Trigonal In3Al2N3P2 from first principles

In3Al2N3P2 was modelled from Ga3Al2N3As2 (R3m; itself made from GaN by substitution) by replacing As by P, then replacing Ga by In.

We optimised the atoms and lattice with plane-wave r2SCAN in our DFT code, keeping the symmetry. For comparison we relaxed it with the hybrid HSE06 (our DFT code), PBEsol (our DFT code) and the machine-learned potential PET-OMat-S.

Computing times, on virtual CPUs of a shared AMD EPYC server
Method | k-points | One run
r2SCAN (our DFT code) | 11×11×11 | 3.5 min on 1 CPU
PBEsol (our DFT code) | 11×11×11 | 2.5 min on 1 CPU
r2SCAN+SOC (our DFT code) | 11×11×11 | 2.2 min on 4 CPUs
TASK (VASP) | 11×11×11 | not given
HSE06 (our DFT code) | 10×10×10 | 69 s on 16 CPUs
HISS (our DFT code) | 10×10×10 | 70 s on 16 CPUs
PET-OMat-S | n/a | under 1 s on 1 CPU
One run is the wall time to compute the 10-atom cell from scratch, at fixed geometry with those k-points, plus any analysis of its bands, orbitals and charges, which differs between methods.

The formation energy's elemental references include orthorhombic P. HSE06 tends to make a metal's bands too wide and its moments too large, so a GGA is often nearer to measurement. The density of states is a broadened average over interpolated bands, and can be 20% or more from the value at the Fermi level itself.

The crystal is trigonal (R3m). Its primitive cell in fractional coordinates:
a, b, c = 3.619, 3.619, 15.218 Å; α, β, γ = 90°, 96.83°, 120°
N 0.5045 0.2522 0.7567
N 0.8783 0.4391 0.3174
N 0.1068 0.0534 0.1602
Al 0.0234 0.0117 0.035
Al 0.7961 0.398 0.1941
In 0.2028 0.6014 0.8041
In 0.4099 0.205 0.6149
In 0.5758 0.7879 0.3637
P 0.3148 0.6574 0.9722
P 0.6877 0.8438 0.5315

At 0 K, r2SCAN finds no imaginary vibration at the zone centre.

Formation energy (eV/atom): r2SCAN gives −0.368, HSE06 gives −0.259, PBEsol gives −0.257, PET-OMat-S gives −0.258
Volume per atom (Å³): r2SCAN gives 17.10, HSE06 gives 17.00, PBEsol gives 16.95, PET-OMat-S gives 17.50
Bulk modulus (GPa): PET-OMat-S gives 94
Density of states at E_F (states/eV per atom): r2SCAN gives 0.06, HSE06 gives 0.05, PBEsol gives 0.07
Highest phonon at Γ (cm⁻¹): r2SCAN gives 724, PBEsol gives 698, PET-OMat-S gives 684

It has no band gap in r2SCAN. It has none in HSE06 or HISS either.